Relaxed structures: InN

A uniaxial stress strained InN along [1-100]. Positive strain is tensile. The atoms and the rest of the lattice relaxed, so that the only stress is the imposed one.

InN (P63mc), relaxed in vdW-DF-cx (VASP):
{"group": "P6_3mc", "cell": {"a": 3.547, "c": 5.735}, "sites": [["In", "2b", "1/3", "2/3", 0.0007], ["N", "2b", "1/3", "2/3", 0.3793]]}

InN (P63mc), relaxed in LAK (VASP):
{"group": "P6_3mc", "cell": {"a": 3.594, "c": 5.802}, "sites": [["In", "2b", "1/3", "2/3", 0.0004], ["N", "2b", "1/3", "2/3", 0.3796]]}

InN (P63mc), -0.75% uniaxial strain along [1-100], relaxed in r2SCAN (VASP):
{"group": "Cmc2_1", "cell": {"a": 3.562, "b": 6.105, "c": 5.738}, "sites": [["In", "4a", 0, 0.3328, 0.9993], ["N", "4a", 0, 0.3322, 0.6207]]}

InN (P63mc), -0.75% uniaxial strain along [1-100], relaxed in PBEsol (Quantum ESPRESSO):
{"group": "Cmc2_1", "cell": {"a": 3.542, "b": 6.07, "c": 5.713}, "sites": [["In", "4a", 0, 0.3328, 0.999], ["N", "4a", 0, 0.3322, 0.621]]}

InN (P63mc), -0.75% uniaxial strain along [1-100], relaxed in LAK (VASP):
{"group": "Cmc2_1", "cell": {"a": 3.603, "b": 6.178, "c": 5.813}, "sites": [["In", "4a", 0, 0.3328, 0.999], ["N", "4a", 0, 0.3324, 0.621]]}

InN (P63mc), -0.75% uniaxial strain along [1-100], relaxed in LDA (CP2K):
{"group": "Cmc2_1", "cell": {"a": 3.529, "b": 6.047, "c": 5.709}, "sites": [["In", "4a", 0, 0.3327, 0.9985], ["N", "4a", 0, 0.3324, 0.6215]]}

InN (P63mc), +0.75% uniaxial strain along [1-100], relaxed in r2SCAN (VASP):
{"group": "Cmc2_1", "cell": {"a": 3.541, "b": 6.197, "c": 5.717}, "sites": [["In", "4a", 0, 0.3338, 0.5002], ["N", "4a", 0, 0.3344, 0.1198]]}

InN (P63mc), +0.75% uniaxial strain along [1-100], relaxed in PBEsol (Quantum ESPRESSO):
{"group": "Cmc2_1", "cell": {"a": 3.52, "b": 6.162, "c": 5.693}, "sites": [["In", "4a", 0, 0.3339, 0.4999], ["N", "4a", 0, 0.3344, 0.1201]]}

InN (P63mc), +0.75% uniaxial strain along [1-100], relaxed in LAK (VASP):
{"group": "Cmc2_1", "cell": {"a": 3.586, "b": 6.271, "c": 5.788}, "sites": [["In", "4a", 0, 0.3332, 0.5002], ["N", "4a", 0, 0.3347, 0.1198]]}

InN (P63mc), +0.75% uniaxial strain along [1-100], relaxed in LDA (CP2K):
{"group": "Cmc2_1", "cell": {"a": 3.507, "b": 6.139, "c": 5.69}, "sites": [["In", "4a", 0, 0.3339, 0.4994], ["N", "4a", 0, 0.3343, 0.1206]]}

InN (P63mc), +1.5% uniaxial strain along [1-100], relaxed in r2SCAN (VASP):
{"group": "Cmc2_1", "cell": {"a": 3.531, "b": 6.243, "c": 5.706}, "sites": [["In", "4a", 0, 0.3343, 0.5006], ["N", "4a", 0, 0.3353, 0.1194]]}

InN (P63mc), +1.5% uniaxial strain along [1-100], relaxed in PBEsol (Quantum ESPRESSO):
{"group": "Cmc2_1", "cell": {"a": 3.51, "b": 6.208, "c": 5.682}, "sites": [["In", "4a", 0, 0.3344, 0.5004], ["N", "4a", 0, 0.3354, 0.1196]]}

InN (P63mc), +1.5% uniaxial strain along [1-100], relaxed in vdW-DF-cx (VASP):
{"group": "Cmc2_1", "cell": {"a": 3.526, "b": 6.237, "c": 5.714}, "sites": [["In", "4a", 0, 0.3343, 0.5002], ["N", "4a", 0, 0.3354, 0.1198]]}

InN (P63mc), +1.5% uniaxial strain along [1-100], relaxed in LAK (VASP):
{"group": "Cmc2_1", "cell": {"a": 3.578, "b": 6.318, "c": 5.774}, "sites": [["In", "4a", 0, 0.3331, 0.5008], ["N", "4a", 0, 0.3359, 0.1192]]}

InN (P63mc), +1.5% uniaxial strain along [1-100], relaxed in LDA (CP2K):
{"group": "Cmc2_1", "cell": {"a": 3.497, "b": 6.184, "c": 5.679}, "sites": [["In", "4a", 0, 0.3344, 0.4998], ["N", "4a", 0, 0.3353, 0.1202]]}

InN (P63mc), +1.5% uniaxial strain along [1-100], other dimensions held, relaxed in r2SCAN (VASP):
{"group": "Cmc2_1", "cell": {"a": 3.551, "b": 6.243, "c": 5.728}, "sites": [["In", "4a", 0, 0.334, 0.5005], ["N", "4a", 0, 0.3348, 0.1195]]}

InN (P63mc), +1.5% uniaxial strain along [1-100], other dimensions held, relaxed in PBEsol (Quantum ESPRESSO):
{"group": "Cmc2_1", "cell": {"a": 3.531, "b": 6.208, "c": 5.703}, "sites": [["In", "4a", 0, 0.3341, 0.5003], ["N", "4a", 0, 0.3348, 0.1197]]}

InN (P63mc), +1.5% uniaxial strain along [1-100], other dimensions held, relaxed in LAK (VASP):
{"group": "Cmc2_1", "cell": {"a": 3.594, "b": 6.318, "c": 5.802}, "sites": [["In", "4a", 0, 0.3328, 0.5004], ["N", "4a", 0, 0.3357, 0.1196]]}

InN (P63mc), +1.5% uniaxial strain along [1-100], other dimensions held, relaxed in LDA (CP2K):
{"group": "Cmc2_1", "cell": {"a": 3.518, "b": 6.184, "c": 5.7}, "sites": [["In", "4a", 0, 0.3341, 0.4997], ["N", "4a", 0, 0.3347, 0.1203]]}
